Relaxed structures: YMoN3

Films of YMoN3 with (001) faces were cut to different thicknesses. Each has the bulk's composition, and bare surfaces. Indices refer to the conventional cell of the ordered crystal (C2/c). The in-plane lattice was held at the bulk's, and all atoms relaxed.

The (001) surface of YMoN3 (C2/c), 5.8 Å film, relaxed in r2SCAN:
20
Lattice="7.2037 0.0203 0 -1.0987 7.1194 0 0 0 18.3079" pbc="T T F"
N 1.791 5.165 6.837
N 1.627 0.785 7.43
N 4.56 3.021 7.381
N 4.905 5.705 7.395
Y -0.512 4.138 7.463
Mo 3.566 4.536 7.488
Mo 1.474 6.616 8.099
Y 6.849 0.417 8.634
N -0.019 5.747 9.029
N 4.051 0.123 9.13
N -0.116 2.693 9.178
N 2.856 4.188 9.279
Y 4.29 2.419 9.674
Mo 1.363 3.319 10.209
Mo -0.73 5.399 10.819
Y 3.349 5.797 10.845
N 2.308 2.03 10.878
N 5.135 4.25 10.913
N 5.48 6.934 10.927
N 1.045 4.769 11.47

The (001) surface of YMoN3 (C2/c), 5.8 Å film, relaxed in PBEsol:
20
Lattice="7.1235 0.0001 0 -1.1063 7.0371 0 0 0 18.3079" pbc="T T F"
N 1.739 5.11 6.833
N 4.496 2.969 7.374
N 4.869 5.64 7.378
N 1.604 0.81 7.47
Y -0.514 4.087 7.457
Mo 3.51 4.489 7.484
Mo 1.446 6.539 8.114
Y 6.76 0.385 8.662
N -0.028 5.665 9.042
N 4.059 0.104 9.116
N -0.176 2.666 9.192
N 2.805 4.142 9.266
Y 4.247 2.386 9.646
Mo 1.331 3.268 10.194
N 2.279 1.96 10.838
Mo -0.733 5.318 10.824
N 5.031 4.168 10.93
Y 3.292 5.721 10.851
N 5.405 6.839 10.934
N 1.038 4.698 11.475

The (001) surface of YMoN3 (C2/c), 8.6 Å film, relaxed in r2SCAN:
30
Lattice="7.2037 0.0203 0 -1.0987 7.1194 0 0 0 21.1881" pbc="T T F"
N 4.168 4.614 6.708
N 0.639 5.511 6.885
N 0.355 1.04 7.103
N 3.451 1.098 7.274
Y 5.526 0.033 7.438
Mo 1.806 0.015 7.546
Mo 4.036 3.142 7.617
Y 0.564 3.373 7.908
N 5.65 2.758 8.323
N 2.812 3.724 8.968
N 0.397 6.597 9.449
N 4.451 7.075 9.741
N 0.67 2.771 10.27
Mo 6.014 6.3 10.495
Y 5.661 2.352 10.594
Y 2.295 6.82 10.594
Mo 2.302 3.294 10.693
N 5.751 4.606 10.918
N 3.311 1.87 11.447
N 2.369 4.91 11.739
N -0.844 6.85 12.221
N 6.063 2.405 12.865
Y 6.362 4.595 13.28
Mo 6.693 0.869 13.572
Mo 2.853 5.3 13.643
Y 3.391 1.858 13.75
N 3.667 7.093 13.914
N 4.09 4.026 14.085
N 1.259 4.981 14.303
N 0.924 1.208 14.48

The (001) surface of YMoN3 (C2/c), 8.6 Å film, relaxed in PBEsol:
30
Lattice="7.1235 0.0001 0 -1.1063 7.0371 0 0 0 21.1881" pbc="T T F"
N 4.121 4.625 6.757
N 0.657 5.428 6.863
N 0.325 1.023 7.093
N 3.384 1.139 7.254
Y 5.435 0.028 7.443
Mo 1.785 0.013 7.538
Mo 3.988 3.12 7.637
Y 0.574 3.323 7.923
N 5.598 2.697 8.333
N 2.797 3.69 9.009
N 0.363 6.478 9.417
N 4.342 6.969 9.731
N 0.641 2.704 10.254
Mo 5.909 6.204 10.472
Y 5.572 2.286 10.594
Y 2.222 6.698 10.594
Mo 2.267 3.227 10.716
N 5.645 4.516 10.934
N 3.266 1.797 11.457
N 2.293 4.827 11.772
N -0.839 6.8 12.179
N 5.975 2.375 12.855
Y 6.267 4.546 13.265
Mo 6.642 0.85 13.552
Y 3.363 1.799 13.745
Mo 2.809 5.228 13.65
N 3.673 6.983 13.934
N 4.033 3.943 14.095
N 1.209 4.955 14.325
N 0.985 1.215 14.431

The (001) surface of YMoN3 (C2/c), 11.5 Å film, relaxed in r2SCAN:
40
Lattice="7.2037 0.0203 0 -1.0987 7.1194 0 0 0 24.0684" pbc="T T F"
N 4.153 4.611 6.674
N 0.731 5.515 6.891
N 0.331 0.95 7.11
N 3.395 1.183 7.255
Y 5.474 0.057 7.45
Mo 4 3.176 7.626
Mo 0.726 7.114 7.586
Y 0.55 3.27 7.801
N 5.633 2.78 8.308
N 2.739 3.835 8.946
N 0.489 6.494 9.5
N 4.494 7.018 9.726
N 0.712 2.344 10.031
Mo 2.266 3.013 10.54
Mo 6.08 6.317 10.478
Y 5.721 2.332 10.556
Y 2.421 6.531 10.775
N 5.744 4.629 10.941
N 3.482 1.751 11.129
N 2.051 4.399 11.846
N -0.849 6.933 12.222
N 6.022 2.482 12.939
N 2.662 6.724 13.128
Y 5.985 4.822 13.294
Mo 0.035 1.199 13.529
Y 3.784 1.902 13.512
Mo 2.326 5.036 13.59
N 1.589 1.869 14.038
N 3.912 4.334 14.342
N 0.713 4.838 14.568
N 6.766 0.398 15.123
N 3.871 1.453 15.761
Y 1.751 0.942 16.267
Mo 5.505 1.057 16.442
Mo 0.476 4.218 16.482
Y 4.031 4.176 16.619
N 6.11 3.05 16.813
N 1.97 3.263 16.958
N 0.471 5.817 17.178
N 4.253 6.741 17.395

The (001) surface of YMoN3 (C2/c), 11.5 Å film, relaxed in PBEsol:
40
Lattice="7.1235 0.0001 0 -1.1063 7.0371 0 0 0 24.0684" pbc="T T F"
N 4.107 4.694 6.753
N 0.775 5.479 6.884
N 0.298 0.956 7.109
N 3.302 1.297 7.262
Y 5.376 0.107 7.47
Mo 1.809 0.033 7.6
Mo 3.953 3.221 7.671
Y 0.573 3.244 7.815
N 5.586 2.76 8.317
N 2.73 3.869 9.025
N 0.495 6.407 9.484
N 4.41 6.958 9.723
N 0.699 2.273 9.984
Mo 6.002 6.259 10.454
Y 5.65 2.3 10.56
Mo 2.236 2.95 10.559
Y 2.401 6.382 10.784
N 5.637 4.581 10.952
N 3.443 1.68 11.14
N 1.966 4.287 11.884
N -0.809 6.906 12.184
N 5.943 2.476 12.929
N 2.643 6.612 13.116
Y 5.879 4.811 13.285
Mo 0.028 1.206 13.509
Y 3.737 1.855 13.508
Mo 2.278 4.934 13.614
N 1.565 1.883 14.084
N 3.871 4.235 14.345
N 0.662 4.786 14.584
N 6.657 0.287 15.044
N 3.801 1.396 15.751
Y 1.69 0.911 16.253
Mo 5.434 0.935 16.398
Mo 0.454 4.122 16.469
Y 4.01 4.048 16.598
N 6.085 2.859 16.806
N 1.965 3.2 16.959
N 0.382 5.714 17.185
N 4.174 6.499 17.316
